Relaxed structures: GaAlPAs

One point defect at a time was put into GaAlPAs: P-on-As antisite; As interstitial. The perfect cell has 36 atoms. Its lattice was held, and the atoms relaxed.

A neutral P-on-As antisite in GaAlPAs (P3m1), 36-atom cell, relaxed in r2SCAN (VASP):
{"group": "R3m", "cell": {"a": 11.775, "c": 19.406}, "sites": [["Al", "9b", 0.1086, 0.2172, 0.0565], ["Al", "9b", 0.1108, 0.2217, 0.7248], ["Al", "9b", 0.1111, 0.2222, 0.391], ["As", "3a", 0, 0, 0.3468], ["As", "3a", 0, 0, 0.68], ["As", "18c", 0.0009, 0.3341, 0.6802], ["Ga", "3a", 0, 0, 0.2202], ["Ga", "3a", 0, 0, 0.5532], ["Ga", "3a", 0, 0, 0.8902], ["Ga", "18c", 0.0001, 0.3336, 0.8866], ["P", "3a", 0, 0, 0.0138], ["P", "9b", 0.1106, 0.2212, 0.8477], ["P", "9b", 0.1107, 0.2215, 0.1795], ["P", "9b", 0.1111, 0.5555, 0.1802]]}

A neutral P-on-As antisite in GaAlPAs (P3m1), 36-atom cell, relaxed in PBEsol (VASP):
{"group": "R3m", "cell": {"a": 11.759, "c": 19.395}, "sites": [["Al", "9b", 0.1084, 0.2169, 0.0566], ["Al", "9b", 0.1108, 0.2216, 0.725], ["Al", "9b", 0.1111, 0.5555, 0.0579], ["As", "3a", 0, 0, 0.3465], ["As", "3a", 0, 0, 0.6796], ["As", "18c", 0.0009, 0.3341, 0.6799], ["Ga", "3a", 0, 0, 0.2201], ["Ga", "3a", 0, 0, 0.553], ["Ga", "3a", 0, 0, 0.8901], ["Ga", "18c", 0.0001, 0.3337, 0.8864], ["P", "3a", 0, 0, 0.0134], ["P", "9b", 0.1106, 0.2212, 0.848], ["P", "9b", 0.1107, 0.2215, 0.1798], ["P", "9b", 0.1111, 0.5555, 0.1805]]}

A neutral As interstitial in GaAlPAs (P3m1), 36-atom cell, spin-polarized, relaxed in r2SCAN (VASP):
37
Lattice="0 6.7984 -6.4688 -5.8876 3.3992 6.4688 5.8876 3.3992 6.4688" pbc="T T T"
As -0.042 4.52 -4.034
As -1.982 7.941 -4.037
As 1.931 7.934 -4.036
Al -0.024 6.791 -3.182
P -0.019 6.783 -0.804
Ga -1.962 7.972 -0.067
Ga 0.005 4.514 -0.042
Ga 1.957 7.856 -0.033
As -3.973 4.52 2.433
As -0.033 4.571 2.411
As -2.04 7.94 2.371
As 1.99 7.957 2.386
As 3.86 4.519 2.487
As -0.047 11.28 2.5
Al -0.013 6.911 3.167
Al -1.975 3.415 3.265
Al 1.888 3.393 3.331
Al -3.963 6.794 3.281
Al 3.884 6.792 3.319
Al -2.024 10.162 3.328
Al 1.955 10.19 3.297
As 0.996 5.919 5.299
P -0.146 7.899 5.364
P -2.001 3.403 5.644
P 1.998 3.23 5.695
P -3.943 6.776 5.659
P 3.952 6.805 5.689
P -2.018 10.22 5.688
P 1.998 10.301 5.659
Ga 3.901 4.503 6.448
Ga -0.031 11.335 6.445
Ga -3.955 4.52 6.456
Ga -2.128 8.001 6.532
Ga 2.079 8.095 6.479
Ga -0.009 4.206 6.574
Al -0.048 6.778 9.74
P -0.018 6.795 12.122

A neutral As interstitial in GaAlPAs (P3m1), 36-atom cell, spin-polarized, relaxed in PBEsol (VASP) (doubtful):
37
Lattice="0 6.7893 -6.4649 -5.8797 3.3946 6.4649 5.8797 3.3946 6.4649" pbc="T T T"
As -0.06 4.503 -4.025
As -1.993 7.918 -4.025
As 1.928 7.926 -4.03
Al -0.026 6.777 -3.178
P -0.018 6.773 -0.801
Ga 1.953 7.852 -0.05
Ga -1.957 7.969 -0.082
Ga 0.019 4.507 -0.045
As -3.979 4.503 2.447
As -0.04 4.56 2.402
As -2.06 7.931 2.352
As 1.979 7.938 2.366
As 3.857 4.503 2.477
As -0.05 11.267 2.495
Al -0.035 6.897 3.14
Al -1.975 3.403 3.269
Al 1.881 3.397 3.336
Al -3.969 6.779 3.285
Al 3.856 6.767 3.331
Al -2.02 10.142 3.332
Al 1.934 10.157 3.309
As 1.067 5.94 5.235
P -0.125 7.974 5.301
P -1.986 3.416 5.646
P 1.992 3.249 5.698
P -3.924 6.762 5.66
P 3.943 6.782 5.703
P -2.006 10.199 5.691
P 1.987 10.268 5.672
Ga -3.945 4.512 6.456
Ga 3.898 4.491 6.456
Ga -2.091 7.968 6.519
Ga 2.068 8.057 6.5
Ga -0.031 11.311 6.451
Ga 0.001 4.266 6.56
Al -0.057 6.76 9.763
P -0.015 6.78 12.14
